Relaxed structures: W2VSnS8

In W2VSnS8, every S atom was replaced by Se or Te. Each began in the structure of W2VSnS8, and the atoms and the lattice relaxed within its symmetry.

W2VSnS8 (P3m1), spin-polarized, unstable to distortion according to a learned potential, relaxed in r2SCAN+rVV10 (VASP):
{"group": "P3m1", "cell": {"a": 3.366, "c": 23.645}, "sites": [["S", "1a", 0, 0, 0.1267], ["S", "1a", 0, 0, 0.6269], ["S", "1b", "1/3", "2/3", 0.3791], ["S", "1b", "1/3", "2/3", 0.8664], ["S", "1c", "2/3", "1/3", 0.2545], ["S", "1c", "2/3", "1/3", 0.5023], ["S", "1c", "2/3", "1/3", 0.7497], ["S", "1c", "2/3", "1/3", 0.9943], ["Sn", "1b", "1/3", "2/3", 0.0603], ["V", "1a", 0, 0, 0.8083], ["W", "1a", 0, 0, 0.3168], ["W", "1b", "1/3", "2/3", 0.5647]]}

W2VSnSe8 (P3m1), spin-polarized, unstable to distortion according to a learned potential, relaxed in r2SCAN+rVV10 (VASP):
{"group": "P3m1", "cell": {"a": 3.511, "c": 25.026}, "sites": [["Se", "1a", 0, 0, 0.128], ["Se", "1a", 0, 0, 0.6278], ["Se", "1b", "1/3", "2/3", 0.3795], ["Se", "1b", "1/3", "2/3", 0.8677], ["Se", "1c", "2/3", "1/3", 0.2532], ["Se", "1c", "2/3", "1/3", 0.5015], ["Se", "1c", "2/3", "1/3", 0.7485], ["Se", "1c", "2/3", "1/3", 0.9937], ["Sn", "1b", "1/3", "2/3", 0.0606], ["V", "1a", 0, 0, 0.8083], ["W", "1a", 0, 0, 0.3163], ["W", "1b", "1/3", "2/3", 0.5647]]}

W2VSnTe8 (P3m1), spin-polarized, unstable to distortion according to a learned potential, relaxed in r2SCAN+rVV10 (VASP) (doubtful):
{"group": "P3m1", "cell": {"a": 3.731, "c": 27.559}, "sites": [["Sn", "1b", "1/3", "2/3", 0.0615], ["Te", "1a", 0, 0, 0.1319], ["Te", "1a", 0, 0, 0.6266], ["Te", "1b", "1/3", "2/3", 0.38], ["Te", "1b", "1/3", "2/3", 0.8676], ["Te", "1c", "2/3", "1/3", 0.2548], ["Te", "1c", "2/3", "1/3", 0.5016], ["Te", "1c", "2/3", "1/3", 0.7462], ["Te", "1c", "2/3", "1/3", 0.9915], ["V", "1a", 0, 0, 0.8069], ["W", "1a", 0, 0, 0.3175], ["W", "1b", "1/3", "2/3", 0.564]]}

W2VSnSe8 (P3m1), held on the lattice of W2VSnS8, relaxed in rev-vdW-DF2 (VASP):
{"group": "P3m1", "cell": {"a": 3.352, "c": 23.491}, "sites": [["Se", "1a", 0, 0, 0.1353], ["Se", "1a", 0, 0, 0.636], ["Se", "1b", "1/3", "2/3", 0.385], ["Se", "1b", "1/3", "2/3", 0.8753], ["Se", "1c", "2/3", "1/3", 0.2436], ["Se", "1c", "2/3", "1/3", 0.495], ["Se", "1c", "2/3", "1/3", 0.7453], ["Se", "1c", "2/3", "1/3", 0.9843], ["Sn", "1b", "1/3", "2/3", 0.0596], ["V", "1a", 0, 0, 0.8105], ["W", "1a", 0, 0, 0.3146], ["W", "1b", "1/3", "2/3", 0.5654]]}

W2VSnSe8 (P3m1), held on the lattice of W2VSnS8, relaxed in r2SCAN+rVV10 (VASP):
{"group": "P3m1", "cell": {"a": 3.366, "c": 23.647}, "sites": [["Se", "1a", 0, 0, 0.1324], ["Se", "1a", 0, 0, 0.634], ["Se", "1b", "1/3", "2/3", 0.3836], ["Se", "1b", "1/3", "2/3", 0.8742], ["Se", "1c", "2/3", "1/3", 0.2457], ["Se", "1c", "2/3", "1/3", 0.4963], ["Se", "1c", "2/3", "1/3", 0.7463], ["Se", "1c", "2/3", "1/3", 0.9876], ["Sn", "1b", "1/3", "2/3", 0.0598], ["V", "1a", 0, 0, 0.8104], ["W", "1a", 0, 0, 0.3147], ["W", "1b", "1/3", "2/3", 0.5651]]}
